Monoclinic Ca2Mg4SbBi3 from first principles

Ca2Mg4SbBi3 was derived from Ca2Mg4AsBi3 (Cm; itself made from CaMg2Bi2 by substitution) by replacing As by Sb.

We optimised the atoms and lattice with plane-wave PBE in VASP, keeping the symmetry. We then ran the hybrid HSE06@PBE (GPAW) and GLLB-SC (GPAW) on the result. For comparison we relaxed it with the machine-learned potential PET-MAD-S 1.6+D3(BJ).

Computing times, on virtual CPUs of a shared server
Method | k-points | One run
PBE (VASP) | 6×4×6 | not given
GLLB-SC (GPAW) | 6×4×6 | 3.2 min on 6 CPUs
HSE06@PBE (GPAW) | 3×2×3 | 8.2 min on 4 CPUs
PET-MAD-S 1.6+D3(BJ) | n/a | under 1 s on 1 CPU
One run is the wall time to compute the 10-atom cell from scratch, at fixed geometry with those k-points, plus any analysis of its bands, orbitals and charges, which differs between methods.

Spin-orbit coupling is left out of the properties listed below, though the crystal holds Bi.

The crystal is monoclinic (Cm). Its primitive cell in extended XYZ format, in Å:
10
Lattice="0 4.7642 0 -8.2449 0 -0.013 4.1105 -2.3821 7.6993" pbc="T T T"
Mg 1.357 2.382 2.882
Mg -5.482 0 4.85
Mg -2.739 0 2.859
Mg -1.403 2.382 4.838
Ca -4.091 2.382 7.659
Ca -0.057 0 7.684
Sb -2.754 0 5.799
Bi -5.497 0 1.855
Bi 1.362 2.382 5.868
Bi -1.38 2.382 1.83

Property | Method and value
Band gap (eV) | PBE gives 0.69, HSE06@PBE gives 1.29, GLLB-SC gives 1.67
Formation energy (eV/atom) | PBE gives −0.592, PET-MAD-S 1.6+D3(BJ) gives −0.756
Volume per atom (Å³) | PBE gives 30.22, PET-MAD-S 1.6+D3(BJ) gives 29.16
Bulk modulus (GPa) | PET-MAD-S 1.6+D3(BJ) gives 37
Harmonic-mean hole mass (m_e) | PBE gives 0.13, GLLB-SC gives 0.18

In PBE the valence edge is mainly Bi p.

At 0 K, PET-MAD-S 1.6+D3(BJ) finds no imaginary vibration in a supercell of 80 atoms.